Relaxed structures: GaAlN2

Shear strain was applied to GaAlN2 between [11-20] and [1-100]. The strain is the decrease of the right angle between them, in hundredths of a radian. Indices refer to the conventional cell of the ordered crystal (R3m). On the cubic axes of the simpler crystal in which Al and Ga aren't told apart, [11-20] is of the type <110> and [1-100] is of the type <211>. Only the atoms relaxed in the strained cells.

GaAlN2 (R3m), +2.25% shear strain between [11-20] and [1-100], relaxed in PBEsol (VASP):
4
Lattice="-1.5385 2.7001 0 -3.1382 -0.0353 0 1.5589 -0.8883 5.1219" pbc="T T T"
Ga -0.008 0 0.003
N 0.007 0 1.959
Al -1.563 0.888 2.556
N -1.554 0.888 4.445

GaAlN2 (R3m), +4.5% shear strain between [11-20] and [1-100], relaxed in PBEsol (VASP):
4
Lattice="-1.5079 2.6824 0 -3.1382 -0.0706 0 1.5487 -0.8706 5.1219" pbc="T T T"
Ga -0.016 0 0.003
N 0.014 -0.001 1.959
Al -1.557 0.871 2.556
N -1.539 0.87 4.444

GaAlN2 (R3m), +6.75% shear strain between [11-20] and [1-100], relaxed in PBEsol (VASP):
4
Lattice="-1.4774 2.6648 0 -3.1382 -0.1059 0 1.5385 -0.853 5.1219" pbc="T T T"
Ga -0.023 0.001 0.004
N 0.021 -0.001 1.959
Al -1.552 0.854 2.557
N -1.523 0.852 4.444
